Relaxed structures from a DFT study of C on Ti's site in TiO2 (I41/amd)

They can include metastable forms and reference structures, such as a clean host or a free molecule. Learned potentials proposed many of the starting structures, and made any amorphous part.

A periodic cell (CO96Ti47), relaxed in r2SCAN:
144
Lattice="0 -7.5551 9.58 0 7.5551 9.58 -11.3326 -7.5551 0" pbc="T T T"
O -3.749 -2.827 0.793
Ti -7.442 -4.749 1.145
O -5.654 -4.715 1.58
O -1.88 -0.882 1.607
O -7.561 -4.679 3.145
O -11.325 -8.469 3.232
O -3.779 -4.725 3.182
O -3.785 -0.949 3.18
Ti -9.428 -8.508 3.613
Ti -5.617 -4.727 3.615
Ti -5.676 -0.956 3.586
Ti -1.896 -0.934 3.61
Ti -9.318 -4.693 3.722
O -9.356 -6.618 4.036
O -5.683 -6.616 3.991
O -5.664 -2.845 3.998
O -1.888 -2.834 3.994
O -1.91 0.96 3.983
O -9.425 -8.509 5.607
O -9.42 -4.709 5.606
O -5.67 -4.731 5.571
O -1.878 -4.733 5.586
O -5.659 -0.955 5.579
O -1.904 -0.93 5.572
O -1.835 2.837 5.575
Ti -9.494 -10.406 6.021
Ti -9.434 -6.662 6.014
Ti -5.668 -6.629 5.991
Ti -9.454 -2.792 6.03
Ti -5.648 -2.832 5.997
Ti -1.852 -2.82 5.996
Ti -5.641 0.936 5.982
Ti -1.87 0.985 5.962
O -11.318 -6.605 6.382
O -7.548 -6.616 6.407
O -3.784 -6.61 6.385
O -7.56 -2.847 6.398
O -3.776 -2.844 6.391
O -0.006 -2.796 6.36
O -3.767 0.963 6.382
O 0.001 4.76 6.427
O -9.452 -10.382 7.986
O -1.902 -6.65 7.969
O -9.434 -6.6 7.988
O -5.665 -6.609 7.972
O -9.452 -2.771 7.993
O -5.666 -2.831 7.972
O -1.892 -2.811 7.978
O -5.651 0.94 7.966
O -1.883 0.987 7.963
O -1.882 4.765 7.98
Ti -11.33 -14.046 8.311
Ti -7.581 -10.389 8.372
Ti -7.546 -6.615 8.395
Ti -3.772 -6.606 8.387
Ti -7.541 -2.839 8.383
Ti -3.757 -2.825 8.377
Ti -7.538 0.914 8.367
Ti -3.758 0.948 8.371
Ti -0.005 0.945 8.383
Ti -0.018 4.778 8.41
O -0.007 -4.738 8.486
Ti -0.014 -2.894 8.504
O -7.541 -8.512 8.797
O -3.793 -8.498 8.789
O -11.324 -4.665 8.801
O -7.557 -4.723 8.794
O -3.778 -4.719 8.777
O -7.525 -0.954 8.795
O -3.764 -0.93 8.779
O -0.013 -0.905 8.751
O -3.765 2.843 8.79
O -0.014 6.693 8.931
O -11.306 -10.346 10.338
O -7.641 -10.421 10.38
O -7.548 -6.621 10.378
O -3.825 -6.612 10.365
O -11.331 -2.826 10.436
O -7.572 -2.836 10.375
O -3.831 -2.816 10.353
O -7.524 0.93 10.369
O -3.776 0.953 10.366
O -0.006 0.961 10.352
O -11.197 -13.922 10.583
Ti -0.007 -1.019 10.732
Ti -7.569 -8.519 10.779
Ti -3.779 -8.488 10.778
Ti -11.317 -4.785 10.771
Ti -7.553 -4.732 10.782
Ti -3.774 -4.708 10.756
Ti -7.545 -0.959 10.79
Ti -3.773 -0.941 10.769
Ti -3.72 2.839 10.757
Ti 0.001 6.514 10.821
O -9.524 -12.506 11.132
O -9.446 -8.467 11.182
O -5.676 -8.537 11.182
O -9.449 -4.726 11.196
O -5.698 -4.715 11.216
O -2.004 -4.686 11.192
O -9.439 -0.901 11.209
O -5.665 -0.933 11.193
O -1.898 -0.949 11.173
O -1.881 2.833 11.19
C -10.682 -13.044 11.338
O -11.196 -12.657 12.482
O -7.568 -8.544 12.768
O -7.584 -4.724 12.782
O -3.818 -4.716 12.827
O -7.546 -0.981 12.772
O -3.773 -0.984 12.766
O -0.003 -0.913 12.758
O -0.007 2.812 12.775
Ti -1.979 -4.732 13.012
Ti -9.471 -8.479 13.151
Ti -9.463 -4.713 13.186
Ti -5.715 -4.726 13.182
Ti -5.652 -0.964 13.176
Ti -1.873 -0.968 13.157
Ti -1.875 2.83 13.202
O -1.773 -2.874 13.538
O -9.554 -10.407 13.562
O -9.439 -6.615 13.585
O -5.688 -6.624 13.575
O -9.458 -2.836 13.589
O -5.684 -2.841 13.593
O -1.904 0.935 13.577
O -9.415 -8.509 15.148
O -1.919 -0.972 15.133
O -9.455 -4.735 15.177
O -5.693 -4.733 15.172
O -5.657 -0.953 15.167
Ti -1.885 -2.873 15.547
Ti -9.42 -6.619 15.573
Ti -5.679 -2.848 15.584
Ti -1.909 0.914 15.555
O -11.33 -6.666 15.964
O -7.543 -6.631 15.971
O -3.772 -2.868 15.97
O -7.564 -2.843 15.986
O -9.423 -6.648 17.55
O -5.666 -2.833 17.565
Ti -3.779 -2.819 17.957
O -7.523 -4.738 18.361

A periodic cell (CO96Ti47, charge +2), relaxed in r2SCAN:
144
Lattice="0 -7.5551 9.58 0 7.5551 9.58 -11.3326 -7.5551 0" pbc="T T T"
O -3.755 -2.798 0.797
Ti -7.427 -4.762 1.148
O -5.65 -4.717 1.575
O -1.867 -0.9 1.601
O -7.565 -4.701 3.142
O -11.318 -8.489 3.226
O -3.773 -4.71 3.18
O -3.78 -0.945 3.166
Ti -9.425 -8.536 3.634
Ti -5.606 -4.729 3.619
Ti -1.891 -0.894 3.581
Ti -9.302 -4.725 3.742
O -5.691 -6.614 4.006
O -5.685 -2.831 3.968
O -1.876 -2.82 3.977
O -1.873 0.982 3.953
O -9.365 -6.643 4.052
O -5.691 -0.929 5.546
O -1.778 2.86 5.475
O -9.441 -8.54 5.622
O -9.432 -4.735 5.62
O -5.685 -4.718 5.559
O -1.89 -4.708 5.584
O -1.895 -0.909 5.558
Ti -5.701 -2.81 5.949
Ti -1.871 0.969 5.943
Ti -9.488 -10.431 6.04
Ti -9.443 -6.679 6.032
Ti -5.68 -6.622 6
Ti -9.468 -2.801 6.025
Ti -1.916 -2.805 5.953
O -3.813 -2.789 6.335
O -11.319 -6.64 6.419
O -7.556 -6.622 6.424
O -3.793 -6.578 6.391
O -7.586 -2.842 6.384
O -0.035 -2.835 6.415
O -3.744 1.014 6.36
O -0.01 4.75 6.448
O -5.694 -2.839 7.935
O -1.95 -2.798 7.925
O -5.644 0.957 7.931
O -9.479 -10.431 8.012
O -9.454 -6.678 8.015
O -1.896 -6.654 7.972
O -5.664 -6.586 7.995
O -9.461 -2.802 7.998
O -1.868 0.934 7.965
O -1.883 4.771 7.998
Ti -3.822 -2.747 8.321
Ti -7.608 -10.409 8.373
Ti -7.544 -6.64 8.405
Ti -3.764 -6.582 8.397
Ti -0.115 -3.01 8.396
Ti -7.564 -2.847 8.382
Ti -7.531 0.911 8.36
Ti -0.004 0.863 8.409
Ti -3.76 0.99 8.355
Ti -0.029 4.732 8.412
O -0.015 -4.787 8.539
O -7.54 -8.531 8.797
O -3.817 -8.466 8.796
O -11.321 -4.747 8.819
O -7.573 -4.74 8.796
O -3.744 -4.666 8.751
O -7.522 -0.962 8.788
O -3.782 -0.886 8.751
O -3.739 2.872 8.786
O -11.327 -8.623 8.91
O -11.33 -0.887 8.928
O -3.94 -2.738 10.297
O -3.812 0.989 10.343
O -7.629 -10.439 10.384
O -7.597 -6.637 10.392
O -3.655 -6.533 10.371
O -11.331 -2.862 10.435
O -7.554 -2.846 10.369
O -7.546 0.923 10.356
O -0.022 0.886 10.407
O -0.692 -3.066 10.471
O -11.234 -13.947 10.615
Ti -3.781 -4.578 10.672
Ti -7.601 -8.546 10.78
Ti -3.773 -8.439 10.774
Ti -11.311 -4.785 10.775
Ti -7.553 -4.742 10.76
Ti -11.319 -1.063 10.832
Ti -7.562 -0.963 10.78
Ti -0.115 -0.973 10.804
Ti -3.834 -0.867 10.765
Ti -3.715 2.882 10.757
O -9.552 -12.514 11.134
O -5.618 -4.71 11.145
O -1.697 -3.958 11.074
O -9.517 -8.648 11.169
O -5.679 -8.486 11.153
O -9.431 -4.736 11.193
O -9.441 -0.923 11.21
O -5.692 -0.879 11.206
O -1.964 -0.84 11.212
O -1.871 2.819 11.186
C -10.694 -13.065 11.344
O -11.21 -12.667 12.496
O -3.601 -4.706 12.625
O -7.584 -8.521 12.745
O -11.319 -4.757 12.774
O -7.508 -4.727 12.758
O -7.558 -1.017 12.78
O -3.805 -0.962 12.772
O -0.039 -0.913 12.783
Ti -9.493 -8.512 13.142
Ti -5.677 -8.494 13.128
Ti -5.654 -4.718 13.129
Ti -1.819 -4.638 13.083
Ti -9.438 -4.73 13.182
Ti -5.681 -0.959 13.193
Ti -1.94 -0.907 13.187
Ti -1.859 2.856 13.193
O -5.598 -6.598 13.529
O -9.567 -10.433 13.57
O -9.424 -6.632 13.561
O -9.457 -2.863 13.602
O -5.602 -2.853 13.566
O -1.757 -2.804 13.587
O -1.907 0.959 13.597
O -9.432 -8.524 15.138
O -5.667 -4.726 15.118
O -9.47 -4.754 15.167
O -5.678 -0.959 15.176
O -1.963 -0.944 15.171
Ti -5.636 -6.605 15.534
Ti -9.398 -6.634 15.555
Ti -5.679 -2.857 15.582
Ti -1.898 -2.819 15.574
Ti -1.928 0.949 15.571
O -7.535 -6.613 15.941
O -11.331 -6.68 15.967
O -7.572 -2.877 15.987
O -3.768 -2.888 15.974
O -9.41 -6.659 17.536
O -5.669 -2.837 17.551
Ti -11.32 -6.576 17.86
Ti -3.805 -2.797 17.966
O -7.509 -4.748 18.36

A periodic cell (CO96Ti47, charge +4), relaxed in r2SCAN:
144
Lattice="0 -7.5551 9.58 0 7.5551 9.58 -11.3326 -7.5551 0" pbc="T T T"
O -3.7 -2.846 0.791
Ti -7.411 -4.698 1.165
O -5.63 -4.711 1.585
O -1.835 -0.821 1.585
O -11.323 -8.625 3.209
O -7.544 -4.762 3.165
O -3.76 -4.717 3.185
O -3.737 -0.943 3.17
Ti -9.437 -8.499 3.605
Ti -5.594 -4.715 3.625
Ti -5.632 -0.933 3.59
Ti -1.878 -0.918 3.596
Ti -9.28 -4.735 3.758
O -9.558 -6.585 4
O -5.674 -6.611 3.981
O -5.666 -2.825 3.996
O -1.88 -2.831 4.014
O -1.72 0.978 3.953
O -1.859 2.839 5.486
O -9.475 -8.502 5.59
O -9.421 -4.715 5.63
O -5.69 -4.714 5.57
O -1.884 -4.725 5.593
O -5.664 -0.928 5.575
O -1.903 -0.921 5.568
Ti -9.445 -10.4 6.011
Ti -9.47 -6.652 6.027
Ti -5.732 -6.622 5.954
Ti -9.428 -2.767 6.017
Ti -5.683 -2.813 5.986
Ti -1.921 -2.826 5.987
Ti -1.897 0.955 5.968
O -3.835 -6.619 6.333
O -7.597 -6.606 6.386
O -7.559 -2.811 6.413
O -3.78 -2.821 6.387
O -3.768 0.996 6.383
O -0.019 0.956 6.424
O -0.004 4.718 6.406
O -0.014 -2.833 6.484
O -1.951 -6.712 7.902
O -5.705 -6.646 7.946
O -9.478 -10.555 8.027
O -9.477 -6.682 7.994
O -1.895 -2.879 8.002
O -9.466 -2.789 8.003
O -5.678 -2.83 7.98
O -5.669 0.935 7.969
O -1.889 0.89 7.972
O -1.879 4.738 7.967
Ti -3.827 -6.679 8.336
Ti -0.011 4.656 8.341
Ti -7.561 -10.385 8.389
Ti -7.569 -6.622 8.392
Ti -0.022 -2.864 8.4
Ti -7.551 -2.823 8.4
Ti -3.787 -2.826 8.377
Ti -3.795 0.929 8.387
Ti -0.032 0.914 8.37
Ti -7.566 0.952 8.389
O -3.807 -4.756 8.719
O -7.588 -8.514 8.788
O -3.806 -8.538 8.767
O -7.585 -4.72 8.783
O -3.788 -0.954 8.779
O -7.576 -0.92 8.795
O -3.763 2.816 8.793
O -0.005 2.793 8.791
O -0.009 -1.09 8.899
O -0.003 6.701 8.941
O -0.344 -4.926 9.015
O -3.836 -6.65 10.31
O -0.69 -5.491 10.321
O -3.761 -2.862 10.348
O -7.538 -10.383 10.383
O -11.323 -6.661 10.387
O -7.539 -6.614 10.362
O -11.324 -2.922 10.392
O -7.6 -2.821 10.383
O -3.745 0.925 10.372
O -7.613 0.979 10.387
O -11.135 -10.585 10.629
Ti -3.881 -4.773 10.632
Ti -7.52 -8.493 10.782
Ti -3.758 -8.521 10.764
Ti -11.31 -4.814 10.829
Ti -7.572 -4.718 10.754
Ti -11.329 -1.2 10.849
Ti -3.782 -0.968 10.768
Ti -7.57 -0.92 10.774
Ti -3.708 2.814 10.762
Ti -11.306 -8.451 10.88
O -1.828 -4.902 10.959
O -9.531 -12.08 11.186
O -9.42 -8.522 11.215
O -5.638 -8.532 11.181
O -9.433 -4.76 11.197
O -5.67 -4.73 11.152
O -1.861 -1.028 11.176
O -5.679 -0.943 11.161
O -9.491 -0.823 11.181
O -1.856 2.796 11.197
C -10.661 -11.496 11.389
O -11.211 -11.854 12.528
O -3.656 -4.713 12.632
O -3.781 -0.931 12.743
O -11.31 -8.496 12.802
O -7.517 -8.444 12.773
O -11.309 -4.731 12.778
O -7.517 -4.712 12.764
O -7.573 -0.937 12.758
Ti -1.885 -4.697 13.116
Ti -9.384 -8.481 13.195
Ti -9.409 -4.707 13.184
Ti -5.656 -4.714 13.157
Ti -1.908 -0.957 13.157
Ti -5.666 -0.95 13.152
Ti -1.864 2.845 13.196
O -1.895 -2.834 13.547
O -9.344 -10.363 13.622
O -9.403 -6.593 13.595
O -5.576 -6.59 13.565
O -9.412 -2.829 13.596
O -5.61 -2.838 13.556
O -1.899 0.94 13.553
O -5.698 -4.712 15.132
O -5.706 -0.955 15.14
O -1.921 -0.966 15.137
O -9.448 -8.472 15.195
O -9.48 -4.707 15.165
Ti -2 0.931 15.507
Ti -9.395 -6.58 15.562
Ti -5.647 -6.597 15.561
Ti -5.677 -2.83 15.562
Ti -1.917 -2.825 15.551
O -0.027 0.891 15.921
O -7.558 -6.596 15.98
O -3.782 -2.874 15.965
O -7.583 -2.813 15.991
O -5.672 -2.845 17.545
O -9.488 -6.507 17.565
Ti -0.06 0.842 17.748
Ti -3.792 -2.857 17.956
O -7.483 -4.72 18.383

A periodic cell (CO96Ti47, charge +1, atomic moments summing to 0.8 μB), relaxed in r2SCAN:
144
Lattice="0 -7.5551 9.58 0 7.5551 9.58 -11.3326 -7.5551 0" pbc="T T T"
O -3.756 -2.819 0.785
Ti -7.444 -4.737 1.148
O -5.657 -4.702 1.585
O -1.883 -0.876 1.605
O -7.569 -4.679 3.145
O -11.331 -8.486 3.228
O -3.783 -4.726 3.181
O -3.79 -0.946 3.175
Ti -9.421 -8.508 3.615
Ti -5.623 -4.724 3.617
Ti -1.914 -0.921 3.613
Ti -9.33 -4.695 3.708
O -9.366 -6.618 4.03
O -5.688 -6.613 3.993
O -5.667 -2.841 4
O -1.899 -2.836 3.994
O -1.908 0.963 3.972
O -9.407 -8.508 5.606
O -9.431 -4.709 5.592
O -5.652 -4.728 5.575
O -1.842 -4.731 5.585
O -5.661 -0.952 5.577
O -1.926 -0.925 5.57
O -1.828 2.841 5.561
Ti -9.507 -10.411 6.011
Ti -9.432 -6.661 6.003
Ti -5.671 -6.628 5.989
Ti -9.451 -2.8 6.02
Ti -5.649 -2.827 5.996
Ti -1.855 -2.823 5.979
Ti -5.639 0.938 5.978
Ti -1.876 0.994 5.953
O -0.01 -2.72 6.339
O -11.321 -6.612 6.375
O -7.547 -6.603 6.403
O -3.773 -6.617 6.396
O -7.559 -2.856 6.394
O -3.769 -2.837 6.4
O -3.772 0.978 6.378
O -0.002 4.771 6.418
O -9.478 -10.47 7.996
O -9.438 -6.579 7.98
O -5.667 -6.625 7.973
O -1.879 -6.529 7.998
O -1.876 -2.893 7.991
O -9.456 -2.782 7.983
O -5.669 -2.799 7.973
O -5.652 0.924 7.967
O -1.883 1.008 7.955
O -1.884 4.756 7.97
Ti -7.574 -10.386 8.372
Ti -7.554 -6.607 8.393
Ti -3.789 -6.593 8.395
O -0.013 -4.732 8.386
Ti -7.548 -2.834 8.379
Ti -3.77 -2.823 8.381
Ti -7.523 0.931 8.378
Ti -3.754 0.956 8.372
Ti -0.005 0.99 8.364
Ti -0.021 4.758 8.39
Ti -0.019 -2.763 8.499
O -0.013 -0.876 8.737
O -7.587 -8.511 8.791
O -3.749 -8.485 8.779
O -11.326 -4.66 8.795
O -7.549 -4.717 8.79
O -3.819 -4.711 8.779
O -7.575 -0.94 8.783
O -3.725 -0.928 8.772
O -3.777 2.851 8.786
O -0.014 6.684 8.914
O -11.312 -10.317 10.32
O -0.014 0.971 10.344
O -7.654 -10.415 10.384
O -7.547 -6.615 10.372
O -3.838 -6.606 10.366
O -7.576 -2.827 10.368
O -3.837 -2.808 10.355
O -7.518 0.939 10.367
O -3.786 0.96 10.36
O -0.003 4.734 10.425
O -11.205 -13.925 10.558
Ti -7.57 -8.512 10.777
Ti -3.783 -8.483 10.773
Ti -11.319 -4.773 10.783
Ti -7.554 -4.725 10.779
Ti -3.786 -4.701 10.759
Ti -7.55 -0.952 10.783
Ti -0.011 -0.982 10.76
Ti -3.78 -0.934 10.766
Ti -3.731 2.848 10.753
Ti -0.006 6.512 10.851
O -9.528 -12.512 11.109
O -9.451 -8.452 11.186
O -5.681 -8.534 11.174
O -9.452 -4.721 11.191
O -5.705 -4.704 11.22
O -2.008 -4.675 11.175
O -9.446 -0.892 11.208
O -5.67 -0.926 11.185
O -1.901 -0.931 11.176
O -1.887 2.842 11.189
C -10.684 -13.05 11.314
O -11.198 -12.664 12.46
O -7.571 -8.542 12.766
O -7.589 -4.724 12.781
O -3.818 -4.716 12.822
O -7.55 -0.977 12.766
O -3.779 -0.981 12.763
O -0.008 -0.901 12.761
O -0.009 2.811 12.769
Ti -1.974 -4.727 12.992
Ti -9.467 -8.487 13.15
Ti -5.682 -8.508 13.164
Ti -9.462 -4.71 13.181
Ti -5.717 -4.722 13.184
Ti -5.656 -0.96 13.174
Ti -1.887 -0.974 13.159
Ti -1.883 2.839 13.186
O -1.775 -2.872 13.526
O -9.561 -10.406 13.554
O -9.436 -6.614 13.589
O -5.691 -6.621 13.576
O -9.458 -2.837 13.588
O -5.691 -2.838 13.594
O -1.914 0.94 13.58
O -9.393 -8.511 15.149
O -1.942 -0.972 15.133
O -9.499 -4.736 15.174
O -5.712 -4.729 15.175
O -5.66 -0.949 15.164
Ti -1.894 -2.874 15.539
Ti -1.92 0.925 15.528
Ti -9.403 -6.622 15.55
Ti -5.688 -2.843 15.582
O -11.331 -6.775 15.962
O -7.554 -6.633 15.977
O -3.78 -2.877 15.967
O -7.576 -2.838 15.996
O -9.442 -6.529 17.57
O -5.67 -2.801 17.568
Ti -11.328 -6.632 17.846
Ti -3.78 -2.813 17.951
O -7.487 -4.726 18.363

A periodic cell (CO96Ti47, charge +3, atomic moments summing to 0.8 μB), relaxed in r2SCAN:
144
Lattice="0 -7.5551 9.58 0 7.5551 9.58 -11.3326 -7.5551 0" pbc="T T T"
O -3.757 -2.81 0.792
Ti -7.439 -4.757 1.141
O -5.657 -4.718 1.574
O -1.87 -0.899 1.604
O -7.569 -4.694 3.145
O -11.325 -8.497 3.222
O -3.78 -4.728 3.172
O -3.781 -0.945 3.167
Ti -9.429 -8.517 3.609
Ti -5.62 -4.732 3.614
Ti -1.89 -0.937 3.583
Ti -9.305 -4.712 3.743
O -9.392 -6.629 4.043
O -5.688 -6.616 3.997
O -5.68 -2.837 3.975
O -1.904 -2.834 3.973
O -1.883 0.95 3.983
O -1.85 2.832 5.523
O -9.44 -8.524 5.604
O -9.424 -4.728 5.625
O -5.687 -4.727 5.564
O -1.901 -4.725 5.574
O -5.686 -0.939 5.554
O -1.895 -0.935 5.569
Ti -1.948 -2.827 5.941
Ti -9.425 -10.413 6.005
Ti -9.425 -6.678 6.019
Ti -5.671 -6.624 5.994
Ti -9.465 -2.805 6.025
Ti -5.709 -2.823 5.957
Ti -5.641 0.935 5.972
Ti -1.878 0.928 5.982
O -3.82 -2.813 6.343
O -11.324 -6.618 6.423
O -7.558 -6.624 6.419
O -3.786 -6.608 6.387
O -7.586 -2.844 6.391
O -0.026 -2.832 6.373
O -3.753 0.972 6.388
O -0.009 4.738 6.434
O -5.694 -2.824 7.947
O -1.944 -2.82 7.91
O -9.45 -10.366 7.962
O -9.456 -6.691 8.014
O -5.666 -6.603 7.985
O -1.886 -6.59 7.965
O -9.465 -2.782 7.999
O -5.647 0.944 7.956
O -1.865 0.909 7.983
O -1.883 4.771 7.99
Ti -11.309 -14.047 8.299
Ti -0.077 -2.933 8.261
Ti -3.82 -2.775 8.33
Ti -7.581 -10.397 8.371
Ti -11.327 -6.621 8.386
Ti -7.539 -6.633 8.403
Ti -3.76 -6.604 8.371
Ti -7.563 -2.84 8.388
Ti -7.533 0.914 8.364
Ti -3.77 0.964 8.376
Ti -0.019 4.772 8.396
O -11.272 -12.26 8.593
O -3.809 -4.69 8.743
O -7.521 -8.525 8.801
O -3.799 -8.475 8.789
O -11.329 -4.717 8.804
O -7.577 -4.736 8.792
O -7.534 -0.956 8.791
O -3.779 -0.918 8.77
O -3.75 2.851 8.785
O -0.013 6.716 8.917
O -0.017 -1.098 8.984
O -3.881 -2.788 10.325
O -7.639 -10.432 10.378
O -11.323 -6.58 10.405
O -7.619 -6.634 10.388
O -3.666 -6.558 10.366
O -11.317 -2.813 10.408
O -7.571 -2.843 10.374
O -7.536 0.931 10.362
O -3.766 0.964 10.366
O -11.275 -13.919 10.623
O -0.875 -3.285 10.556
Ti -3.914 -4.663 10.659
Ti -7.578 -8.537 10.778
Ti -3.772 -8.467 10.772
Ti -11.33 -4.68 10.798
Ti -7.602 -4.739 10.764
Ti -11.323 -1.001 10.814
Ti -7.548 -0.957 10.781
Ti -3.797 -0.918 10.771
Ti -0.03 -0.775 10.838
Ti -3.734 2.855 10.756
O -5.677 -4.74 11.147
O -1.774 -4.106 11.072
O -9.571 -12.528 11.168
O -9.494 -8.623 11.188
O -5.675 -8.485 11.156
O -9.45 -4.712 11.197
O -1.904 -0.958 11.193
O -9.445 -0.877 11.201
O -5.672 -0.909 11.19
O -1.874 2.846 11.182
C -10.727 -13.053 11.37
O -11.259 -12.64 12.508
O -3.655 -4.727 12.633
O -7.574 -8.523 12.756
O -11.328 -4.728 12.772
O -7.526 -4.724 12.764
O -7.55 -0.998 12.771
O -3.779 -0.965 12.766
O -0.015 -0.878 12.806
Ti -5.669 -8.499 13.146
Ti -9.461 -8.504 13.171
Ti -9.434 -4.723 13.193
Ti -5.665 -4.727 13.17
Ti -1.89 -4.721 13.179
Ti -5.669 -0.955 13.177
Ti -1.908 -0.95 13.185
Ti -1.88 2.823 13.186
O -5.62 -6.607 13.549
O -9.567 -10.424 13.576
O -9.422 -6.62 13.572
O -5.607 -2.852 13.564
O -9.442 -2.847 13.584
O -1.756 -2.848 13.574
O -1.903 0.941 13.58
O -5.646 -4.732 15.127
O -9.43 -8.514 15.153
O -9.449 -4.737 15.167
O -5.671 -0.957 15.161
O -1.923 -0.955 15.166
Ti -9.406 -6.623 15.562
Ti -5.654 -2.844 15.569
Ti -1.891 -2.817 15.576
Ti -1.907 0.944 15.565
O -11.325 -6.626 15.97
O -7.534 -6.609 15.959
O -7.546 -2.868 15.965
O -3.764 -2.865 15.973
O -9.419 -6.645 17.544
O -5.664 -2.84 17.549
Ti -3.796 -2.811 17.967
O -7.526 -4.739 18.359

A periodic cell (CO96Ti47, charge +4), relaxed in r2SCAN:
144
Lattice="0 -7.5551 9.58 0 7.5551 9.58 -11.3326 -7.5551 0" pbc="T T T"
O -3.764 -2.819 0.807
Ti -11.326 -8.52 1.237
Ti -7.429 -4.756 1.153
O -5.644 -4.753 1.573
O -1.868 -0.908 1.607
O -7.57 -4.677 3.15
O -11.318 -8.487 3.224
O -3.775 -4.74 3.18
O -3.776 -0.932 3.178
Ti -9.425 -8.495 3.615
Ti -5.61 -4.731 3.618
Ti -1.883 -0.955 3.583
Ti -9.306 -4.696 3.747
O -9.411 -6.606 4.045
O -5.675 -6.616 4
O -5.673 -2.837 3.977
O -1.904 -2.835 3.973
O -1.861 0.945 3.998
O -9.425 -8.506 5.599
O -9.416 -4.718 5.632
O -5.692 -4.73 5.564
O -1.909 -4.725 5.578
O -5.681 -0.942 5.566
O -1.9 -0.943 5.572
O -1.884 2.82 5.571
Ti -1.964 -2.831 5.941
Ti -9.377 -10.397 5.979
Ti -9.42 -6.658 6.029
Ti -5.667 -6.62 6.003
Ti -9.466 -2.794 6.038
Ti -5.722 -2.826 5.959
Ti -5.648 0.932 5.988
Ti -1.887 0.899 6.008
O -3.825 -2.836 6.34
O -0.006 -2.84 6.322
O -11.322 -6.611 6.431
O -7.553 -6.627 6.424
O -3.774 -6.613 6.397
O -7.591 -2.833 6.393
O -3.759 0.953 6.401
O -0.008 4.731 6.454
O -9.428 -10.36 7.939
O -5.695 -2.831 7.944
O -1.934 -2.781 7.897
O -9.455 -6.678 8.023
O -5.658 -6.589 7.992
O -1.879 -6.573 7.982
O -9.462 -2.764 8.008
O -1.863 0.897 7.99
O -5.648 0.951 7.975
O -1.879 4.778 8.021
Ti -0.032 -2.878 8.175
Ti -11.314 -13.967 8.343
Ti -3.813 -2.795 8.32
Ti -7.561 -10.393 8.38
Ti -11.324 -6.575 8.378
Ti -7.531 -6.628 8.408
Ti -3.752 -6.607 8.381
Ti -7.553 -2.833 8.399
Ti -7.537 0.924 8.379
Ti -3.769 0.951 8.387
Ti -0.005 4.814 8.412
O -0.005 -4.61 8.713
O -7.508 -8.519 8.806
O -3.796 -8.479 8.802
O -11.323 -4.697 8.817
O -7.585 -4.73 8.799
O -3.785 -4.695 8.757
O -7.546 -0.948 8.796
O -3.795 -0.934 8.767
O -3.757 2.837 8.803
O -0.007 6.761 8.924
O -11.32 -8.65 8.976
O -3.965 -2.813 10.318
O -7.62 -10.426 10.385
O -7.615 -6.632 10.391
O -3.661 -6.56 10.379
O -11.298 -2.783 10.415
O -7.567 -2.836 10.384
O -7.53 0.937 10.369
O -3.647 0.925 10.386
O -0.058 0.987 10.422
O -11.328 -13.891 10.652
Ti -3.954 -4.684 10.682
O -1.216 -3.047 10.677
Ti -7.535 -8.53 10.778
Ti -3.765 -8.472 10.781
Ti -11.27 -8.303 10.823
Ti -7.618 -4.74 10.764
Ti -7.571 -0.953 10.784
Ti -3.849 -0.959 10.751
Ti -3.719 2.836 10.762
Ti 0.001 2.911 10.805
O -1.842 -1.351 11.117
O -9.581 -12.549 11.185
O -9.473 -8.608 11.185
O -5.667 -8.48 11.169
O -5.703 -4.766 11.166
O -9.458 -4.725 11.199
O -1.898 -4.031 11.16
O -5.665 -0.893 11.186
O -9.441 -0.848 11.205
O -1.868 2.882 11.19
C -10.756 -13.026 11.391
O -11.287 -12.571 12.506
O -3.684 -4.758 12.67
O -3.717 -0.929 12.722
O -7.573 -8.518 12.765
O -11.328 -4.715 12.781
O -7.54 -4.712 12.775
O -7.532 -0.985 12.775
O -0.025 -0.846 12.775
Ti -9.441 -8.491 13.191
Ti -5.658 -8.496 13.164
Ti -1.923 -4.75 13.247
Ti -9.44 -4.717 13.199
Ti -5.691 -4.728 13.194
Ti -5.649 -0.945 13.181
Ti -1.874 2.812 13.19
Ti -1.878 -0.986 13.26
O -9.576 -10.406 13.585
O -9.432 -6.614 13.586
O -5.638 -6.608 13.569
O -1.743 -2.864 13.617
O -9.432 -2.831 13.575
O -5.574 -2.843 13.564
O -1.879 0.932 13.585
O -5.654 -4.728 15.141
O -9.454 -8.498 15.164
O -9.42 -4.726 15.166
O -5.645 -0.951 15.158
O -1.902 -0.956 15.178
Ti -9.412 -6.602 15.581
Ti -5.633 -2.836 15.569
Ti -1.888 -2.836 15.621
Ti -1.9 0.965 15.581
O -11.323 -6.564 16.009
O -7.542 -6.624 15.976
O -7.523 -2.852 15.959
O -3.754 -2.86 15.991
O -9.431 -6.573 17.571
O -5.656 -2.837 17.555
Ti -3.797 -2.816 17.994
O -7.52 -4.73 18.37
